Relaxed structures: Mn3Fe2Co

The outermost plane of Mn on both faces of a (010) film of Mn3Fe2Co was replaced by Cr, Ni or Pt. The film has 24 atoms in its cell. They relaxed, at the in-plane lattice that an earlier step gave it.

A (010) film of Mn3Fe2Co, about 8 Å thick (on the ordered crystal's own axes), spin-polarized, relaxed in PBEsol (doubtful):
24
Lattice="2.7264 0 0 0 11.9252 0 0 0 18.904" pbc="T T F"
Mn 1.363 11.89 6.266
Mn 1.363 7.98 6.415
Fe 1.363 4.004 6.454
Fe 0 5.944 6.534
Mn 0 1.964 6.648
Co 0 9.938 6.599
Mn 1.363 1.962 8.426
Mn 0 0.02 8.492
Fe 0 3.984 8.465
Fe 1.363 5.977 8.453
Mn 0 7.944 8.51
Co 1.363 9.944 8.464
Mn 1.363 0.02 10.412
Fe 1.363 3.984 10.439
Mn 1.363 7.944 10.394
Co 0 9.944 10.44
Mn 0 1.962 10.478
Fe 0 5.977 10.451
Mn 1.363 1.964 12.256
Co 1.363 9.938 12.305
Fe 1.363 5.944 12.37
Fe 0 4.004 12.45
Mn 0 7.98 12.489
Mn 0 11.89 12.638

A (010) film of Mn3Fe2Co, about 8 Å thick (on the ordered crystal's own axes), with Cr for the outermost Mn, spin-polarized, relaxed in PBEsol (doubtful):
24
Lattice="2.7264 0 0 0 11.9252 0 0 0 19.3713" pbc="T T F"
Mn 0 1.959 6.651
Fe 1.363 3.998 6.718
Fe 0 5.955 6.701
Cr 1.363 0.105 6.76
Cr 1.363 7.975 6.84
Co 0 10.025 6.764
Mn 0 7.924 8.647
Mn 0 11.892 8.622
Fe 0 3.946 8.67
Fe 1.363 5.922 8.692
Co 1.363 9.887 8.705
Mn 1.363 1.964 8.751
Mn 0 1.964 10.621
Fe 1.363 3.946 10.701
Fe 0 5.922 10.679
Mn 1.363 7.924 10.724
Co 0 9.887 10.666
Mn 1.363 11.892 10.749
Cr 0 7.975 12.531
Cr 0 0.105 12.611
Co 1.363 10.025 12.607
Mn 1.363 1.959 12.72
Fe 0 3.998 12.653
Fe 1.363 5.955 12.671

A (010) film of Mn3Fe2Co, about 8 Å thick (on the ordered crystal's own axes), with Ni for the outermost Mn, spin-polarized, relaxed in PBEsol (doubtful):
24
Lattice="2.7264 0 0 0 11.9252 0 0 0 19.3713" pbc="T T F"
Mn 0 2.03 6.591
Fe 0 5.91 6.674
Co 0 9.942 6.738
Ni 1.363 0.017 6.794
Fe 1.363 3.991 6.817
Ni 1.363 7.921 6.755
Mn 0 0.021 8.709
Mn 1.363 1.968 8.706
Fe 0 3.97 8.709
Fe 1.363 5.958 8.682
Mn 0 7.958 8.678
Co 1.363 9.941 8.655
Mn 1.363 0.021 10.662
Mn 0 1.968 10.665
Fe 1.363 3.97 10.663
Fe 0 5.958 10.689
Mn 1.363 7.958 10.693
Co 0 9.941 10.716
Ni 0 0.017 12.577
Fe 0 3.991 12.554
Ni 0 7.921 12.617
Co 1.363 9.942 12.633
Fe 1.363 5.91 12.698
Mn 1.363 2.03 12.78

A (010) film of Mn3Fe2Co, about 8 Å thick (on the ordered crystal's own axes), with Ni for the outermost Mn, spin-polarized, relaxed in r2SCAN (doubtful):
24
Lattice="2.7264 0 0 0 11.9252 0 0 0 19.3713" pbc="T T F"
Mn 0 1.881 5.958
Fe 0 6.021 6.506
Ni 1.363 7.99 6.595
Co 0 9.934 6.646
Ni 1.363 11.872 6.606
Fe 1.363 4.01 6.654
Mn 1.363 2.054 8.45
Fe 1.363 5.961 8.625
Mn 0 7.965 8.574
Mn 0 11.817 8.584
Fe 0 4.074 8.664
Co 1.363 9.897 8.656
Fe 1.363 4.074 10.707
Fe 0 5.961 10.746
Co 0 9.897 10.715
Mn 1.363 7.965 10.798
Mn 1.363 11.817 10.788
Mn 0 2.054 10.922
Fe 0 4.01 12.717
Co 1.363 9.934 12.725
Ni 0 7.99 12.776
Ni 0 11.872 12.765
Fe 1.363 6.021 12.866
Mn 1.363 1.881 13.414

A (010) film of Mn3Fe2Co, about 8 Å thick (on the ordered crystal's own axes), with Pt for the outermost Mn, spin-polarized, relaxed in PBEsol (doubtful):
24
Lattice="2.7264 0 0 0 11.9252 0 0 0 19.3713" pbc="T T F"
Mn 0 2.156 6.259
Pt 1.363 7.809 6.515
Pt 1.363 0.056 6.605
Fe 0 5.716 6.575
Co 0 9.896 6.705
Fe 1.363 3.939 6.866
Mn 1.363 2.001 8.461
Mn 0 8.011 8.649
Fe 0 3.964 8.746
Fe 1.363 5.95 8.665
Co 1.363 10.02 8.668
Mn 0 0.108 8.784
Mn 1.363 0.108 10.588
Fe 1.363 3.964 10.625
Fe 0 5.95 10.706
Mn 1.363 8.011 10.723
Co 0 10.02 10.704
Mn 0 2.001 10.911
Fe 0 3.939 12.506
Co 1.363 9.896 12.666
Pt 0 0.056 12.766
Fe 1.363 5.716 12.796
Pt 0 7.809 12.857
Mn 1.363 2.156 13.112
